Relaxed structures: InGaAl2N4

Films of InGaAl2N4 with (010) faces were cut to different thicknesses. Each has the bulk's composition, and bare surfaces. Indices refer to the conventional cell of the ordered crystal (Cm). On the hexagonal axes of the simpler crystal in which Ga and In aren't told apart, (010) is of the type {11-20}. The in-plane lattice was held at the bulk's, and all atoms relaxed.

The (010) surface of InGaAl2N4 (Cm), 4.8 Å film, relaxed in PBEsol (Quantum ESPRESSO):
24
Lattice="10.5255 0.0007 0 -0.0286 5.6014 0 0 0 16.2231" pbc="T T F"
N 7.111 2.821 6.351
N 1.863 2.69 6.46
In 2.665 4.596 6.489
N 4.696 4.735 6.546
N 9.841 4.597 6.602
Al 0.098 2.954 6.738
Al 5.359 3.058 6.72
Ga 7.99 4.425 6.665
Al 10.488 0.001 8.112
N 1.853 0.113 8.112
Al 5.243 0.051 8.112
In 7.838 1.82 8.112
N 9.969 1.831 8.112
Ga 2.583 1.896 8.112
N 4.641 1.918 8.112
N 7.135 5.444 8.112
Al 0.098 2.954 9.486
Al 5.359 3.058 9.503
Ga 7.99 4.425 9.558
N 9.841 4.597 9.621
In 2.665 4.596 9.734
N 4.696 4.735 9.678
N 1.863 2.69 9.763
N 7.111 2.821 9.872

The (010) surface of InGaAl2N4 (Cm), 6.4 Å film, relaxed in PBEsol (Quantum ESPRESSO):
32
Lattice="10.5255 0.0007 0 -0.0286 5.6014 0 0 0 17.8346" pbc="T T F"
N 7.127 2.854 6.333
N 1.842 2.689 6.443
In 2.667 4.576 6.469
N 4.694 4.687 6.528
Al 5.377 3.03 6.74
Ga 7.981 4.448 6.749
N 9.825 4.598 6.718
Al 0.113 2.979 6.859
Al 5.264 0.029 8.022
In 7.876 1.849 8.026
Ga 2.615 1.861 8.002
N 4.646 1.879 8.049
Al 10.506 0.037 8.12
N 1.867 0.088 8.059
N 7.142 5.483 8.133
N 9.991 1.864 8.189
N 4.714 4.664 9.646
N 1.893 2.682 9.702
Al 5.229 2.838 9.715
Al -0.013 2.829 9.813
N 7.116 2.889 9.776
In 2.599 4.649 9.808
Ga 7.863 4.662 9.832
N 9.895 4.68 9.786
Al 5.39 0.179 10.976
Al 0.129 0.229 11.094
Ga 2.732 1.647 11.086
N 4.577 1.797 11.116
N 9.971 1.887 11.306
In 7.944 1.775 11.366
N 7.09 5.49 11.391
N 1.878 0.053 11.502

The (010) surface of InGaAl2N4 (Cm), 8.1 Å film, relaxed in PBEsol (Quantum ESPRESSO):
40
Lattice="10.5255 0.0007 0 -0.0286 5.6014 0 0 0 19.4462" pbc="T T F"
N 7.102 2.84 6.302
In 2.676 4.59 6.449
N 1.861 2.699 6.451
N 4.695 4.699 6.599
Ga 7.974 4.428 6.701
N 9.82 4.583 6.676
Al 0.12 2.97 6.82
Al 5.373 3.038 6.785
N 1.858 0.115 8.02
In 7.876 1.839 7.993
Ga 2.613 1.885 8.042
Al 5.273 0.035 8.102
Al 10.501 0.009 8.107
N 4.645 1.888 8.119
N 7.152 5.472 8.102
N 9.995 1.842 8.152
N 1.937 2.696 9.723
Al 0.02 2.791 9.723
Al 5.226 2.854 9.723
N 7.118 2.857 9.723
Ga 7.885 4.628 9.723
In 2.61 4.711 9.723
N 4.742 4.723 9.723
N 9.917 4.655 9.723
Al 5.273 0.035 11.344
Al 10.501 0.009 11.339
N 9.995 1.842 11.294
N 4.645 1.888 11.328
N 7.152 5.472 11.344
N 1.858 0.115 11.426
Ga 2.613 1.885 11.404
In 7.876 1.839 11.453
Al 0.12 2.97 12.626
Al 5.373 3.038 12.661
Ga 7.974 4.428 12.746
N 9.82 4.583 12.77
N 4.695 4.699 12.847
N 1.861 2.699 12.995
In 2.676 4.59 12.997
N 7.102 2.84 13.144
